Sc5AlN6 (P2/m)

Sc5AlN6 was modelled from Sc5InN6 (P2/m; itself made from ScN by substitution) by replacing In by Al.

Quantum ESPRESSO relaxed the cell in PBEsol, with GBRV 1.5 ultrasoft PBEsol pseudopotentials, cutoffs of 50 Ry for the orbitals and 400 Ry for the density, and Gaussian smearing of 0.02 eV. That geometry also served for TPSS (VASP) and rVV10 (VASP). A copy was also relaxed with the machine-learned potential PET-MAD-S 1.6.

Computing times, on virtual CPUs of a shared server
Method | k-points | One run
PBEsol (Quantum ESPRESSO) | 5×9×4 | 1.8 min on 8 CPUs
rVV10 (VASP) | 5×9×4 | not given
TPSS (VASP) | 5×9×4 | not given
PET-MAD-S 1.6 | n/a | under 1 s on 1 CPU
One run is the wall time to compute the 12-atom cell from scratch, at fixed geometry with those k-points, plus any analysis of its bands, orbitals and charges, which differs between methods.

data_Sc5AlN6
_symmetry_space_group_name_H-M 'P2/m'
_symmetry_Int_Tables_number 10
_cell_length_a 5.406
_cell_length_b 3.116
_cell_length_c 7.628
_cell_angle_alpha 90
_cell_angle_beta 90.31
_cell_angle_gamma 90
loop_
_atom_site_label
_atom_site_fract_x
_atom_site_fract_y
_atom_site_fract_z
N1 0.6568 0 0.1564
N2 0.5 0.5 0.5
N3 0.1711 0.5 0.1631
N4 0 0 0.5
Sc1 0 0 0
Sc2 0.1692 0.5 0.6704
Sc3 0.3336 0 0.33
Al1 0.5 0.5 0

Sc has 6 N at 2.19 to 2.25 Å; Al has 6 N at 2.13 to 2.18 Å.

Property | Method and value
Band gap (eV) | PBEsol gives 0.05, TPSS gives 0.14, rVV10 gives 0.15
Formation energy (eV/atom) | PBEsol gives −1.927, PET-MAD-S 1.6 gives −2.053
Volume per atom (Å³) | PBEsol gives 10.71, PET-MAD-S 1.6 gives 10.79
Bulk modulus (GPa) | PET-MAD-S 1.6 gives 205

The PBEsol gap is so narrow that the bands may be crossed or inverted.

At 0 K, PET-MAD-S 1.6 finds no imaginary vibration in a supercell of 48 atoms.